Relaxed structures: TaMoS4

In TaMoS4, one Ta atom in 4 was replaced by Y, Nb or Bi. All runs used one cell of 24 atoms, in which the atoms and the lattice relaxed.

Y substituting for Ta in TaMoS4 (P-6m2), 1 in 4, relaxed in PBE+D3(BJ) (VASP):
{"group": "P-6m2", "cell": {"a": 6.57, "c": 12.008}, "sites": [["Mo", "1e", "2/3", "1/3", 0], ["Mo", "3j", 0.1667, 0.3334, 0], ["S", "2g", 0, 0, 0.1266], ["S", "2i", "2/3", "1/3", 0.3735], ["S", "6n", 0.1762, 0.3524, 0.3628], ["S", "6n", 0.5002, 0.0004, 0.1265], ["Ta", "3k", 0.0163, 0.5081, 0.5], ["Y", "1b", 0, 0, 0.5]]}

Bi substituting for Ta in TaMoS4 (P-6m2), 1 in 4, relaxed in PBE+D3(BJ) (VASP):
{"group": "P-6m2", "cell": {"a": 6.586, "c": 11.999}, "sites": [["Bi", "1b", 0, 0, 0.5], ["Mo", "1e", "2/3", "1/3", 0], ["Mo", "3j", 0.1667, 0.3333, 0], ["S", "2g", 0, 0, 0.1267], ["S", "2i", "2/3", "1/3", 0.3727], ["S", "6n", 0.1816, 0.3632, 0.3607], ["S", "6n", 0.5003, 0.0005, 0.1264], ["Ta", "3k", 0.0127, 0.5064, 0.5]]}
